Crystal record: GdZnGe (P63/mmc)

The starting structure is Materials Project mp-13159.

Method
VASP relaxed the atoms and the lattice in PBE+U, with PBE PAW potentials (Zn, Ge_d, Gd), a 520 eV cutoff, Gaussian smearing of 0.1 eV, U = 6 eV on Gd f and 6×4×2 k-points along the computed cell's own vectors. The spins are collinear and spin–orbit coupling is left out, so no moment has an orbital part. An atom's moment is the part within a sphere round it, so the atoms' moments needn't add up to the cell's. In a test, a search of spin orders like the one below ended with antiparallel spins for three in four known antiferromagnets, and with parallel ones for seven in eight ferromagnets.

Computing times, on virtual CPUs of a shared Intel Xeon server
Method | k-points | Work | Runs | Total CPU time
PBE+U (VASP) | 6×4×2 | 1 cell of 24 atoms, relaxed | 11 | 40 h
A total includes any relaxation, mostly from another method's geometry, and further runs for band edges, spin states, other properties or references, whose cells and meshes can differ.

The PBE+U formation energy is against the pure elements, each relaxed by the same method, and has no fitted corrections. In a test on known compounds, such values lay typically 0.05 eV per atom from measured enthalpies, and over 0.18 in one case of ten. It doesn't show whether the crystal is stable against other compounds.

Structure
The crystal is hexagonal (P63/mmc). Its 24-atom cell in extended XYZ format, in Å:
24
Lattice="4.2605 0 0 0 7.3794 0 0 0 16.0509" pbc="T T T"
Zn 2.13 1.23 13.715
Zn 2.13 1.23 10.361
Zn 0 2.46 2.336
Zn 0 2.46 5.69
Zn 0 4.92 13.715
Zn 0 4.92 10.361
Zn 2.13 6.15 2.336
Zn 2.13 6.15 5.69
Ge 2.13 1.23 1.836
Ge 2.13 1.23 6.189
Ge 0 2.46 14.215
Ge 0 2.46 9.861
Ge 0 4.92 1.836
Ge 0 4.92 6.189
Ge 2.13 6.15 14.215
Ge 2.13 6.15 9.861
Gd 0 0 12.038
Gd 0 0 4.013
Gd 0 0 8.025
Gd 0 0 0
Gd 2.13 3.69 12.038
Gd 2.13 3.69 4.013
Gd 2.13 3.69 8.025
Gd 2.13 3.69 0

Spin moments in μB, in the same order of atoms:
PBE+U: 0.00 0.00 0.00 0.00 0.00 0.00 0.00 0.00 0.00 0.00 0.00 0.00 0.00 0.00 0.00 0.00 6.93 6.93 −6.92 −6.92 −6.93 −6.93 6.92 6.92

Results
Property | Method and value
Net spin moment of the 24-atom cell | PBE+U gives 0.00 μB
Formation energy | PBE+U gives −0.651 eV/atom
Volume | PBE+U gives 21.03 Å³ per atom

In PBE+U the state given has antiparallel spins that cancel, and no gap or one of under 0.1 eV. Its spins started with sizes of 7 μB on Gd. The cell was doubled to hold this order. The crystal was first relaxed from a start with parallel spins, and two other patterns of signs were then tried at that geometry. The lower lay 8 meV per atom of Gd below the first state, so it was relaxed in its turn and is the one given. The first had parallel spins, with a net moment of 56.92 μB for this cell. So small a difference leaves the true order open. The relaxation kept the symmetry of the atoms and their starting spins. Any distortions of under 0.02 Å were then averaged out.